Relaxed structures: Nb4C3N

One point defect at a time was put into Nb4C3N: C vacancy (site 1 of 2); N-on-C antisite (site 1 of 2); C vacancy (site 2 of 2). The perfect cell has 24 atoms. Its lattice was held, and the atoms relaxed.

Nb4C3N (Fmm2), relaxed in PBE (VASP):
{"group": "Fmm2", "cell": {"a": 5.738, "b": 6.068, "c": 10.497}, "sites": [["C", "4a", 0, 0, 0.3329], ["C", "8c", 0, 0.2468, 0.0826], ["N", "4a", 0, 0, 0.8354], ["Nb", "8b", 0.25, 0.25, 0.4171], ["Nb", "8d", 0.2494, 0, 0.1662]]}

A neutral C vacancy (site 1 of 2) in Nb4C3N (Fmm2), 24-atom cell, relaxed in PBE (VASP):
23
Lattice="-3.0338 5.2487 0 3.0338 5.2487 0 3.0338 0 -8.6076" pbc="T T T"
Nb 3.03 3.502 -7.168
Nb 1.525 6.11 -7.16
Nb 4.558 6.11 -7.186
Nb 3.03 8.751 -7.178
C 1.53 4.382 -5.691
C 4.53 4.361 -5.738
C 0.015 7.007 -5.736
N 3.015 6.984 -5.738
Nb 1.513 0.874 -4.301
Nb -0.04 3.487 -4.33
Nb 3.071 3.482 -4.332
Nb 1.509 6.168 -4.328
C 0.007 1.763 -2.869
C -1.479 4.381 -2.869
N 0.018 6.982 -2.869
Nb -0.04 3.487 -1.408
Nb -1.521 6.122 -1.437
Nb 1.509 6.168 -1.41
Nb 0.038 8.731 -1.406
N -0.019 1.735 0
C -1.538 4.361 -0.001
C 1.53 4.382 -0.047
C 0.015 7.007 -0.002

A neutral N-on-C antisite (site 1 of 2) in Nb4C3N (Fmm2), 24-atom cell, relaxed in PBE (VASP):
24
Lattice="-3.0338 5.2487 0 3.0338 5.2487 0 3.0338 0 -8.6076" pbc="T T T"
Nb 3.033 3.5 -7.17
Nb 1.518 6.12 -7.175
Nb 4.552 6.12 -7.171
Nb 3.033 8.748 -7.176
C 1.536 4.382 -5.729
C 4.531 4.37 -5.73
C 0.009 7.005 -5.731
N 3.023 6.981 -5.731
Nb 1.517 0.872 -4.302
Nb -0.003 3.505 -4.303
Nb 3.038 3.505 -4.314
Nb 1.517 6.122 -4.31
C 0.004 1.756 -2.869
C -1.491 4.388 -2.869
N 1.491 4.389 -2.869
N -0.001 6.971 -2.869
Nb -0.003 3.505 -1.435
Nb -1.517 6.12 -1.437
Nb 1.517 6.122 -1.429
Nb 0.004 8.753 -1.425
N -0.011 1.732 -0.007
C -1.537 4.37 -0.008
C 1.536 4.382 -0.009
C 0.009 7.005 -0.008

A neutral C vacancy (site 2 of 2) in Nb4C3N (Fmm2), 24-atom cell, relaxed in PBE (VASP):
{"group": "Fmm2", "cell": {"a": 6.068, "b": 17.215, "c": 10.497}, "sites": [["C", "8c", 0, 0.1666, 0.8344], ["C", "8d", 0.2459, 0, 0.0832], ["C", "16e", 0.2498, 0.1666, 0.0818], ["N", "4a", 0, 0, 0.837], ["N", "8c", 0, 0.1649, 0.3345], ["Nb", "8b", 0.25, 0.25, 0.4163], ["Nb", "8c", 0, 0.0833, 0.6661], ["Nb", "8c", 0, 0.0847, 0.1627], ["Nb", "8c", 0, 0.2499, 0.1669], ["Nb", "16e", 0.2443, 0.0848, 0.9187]]}
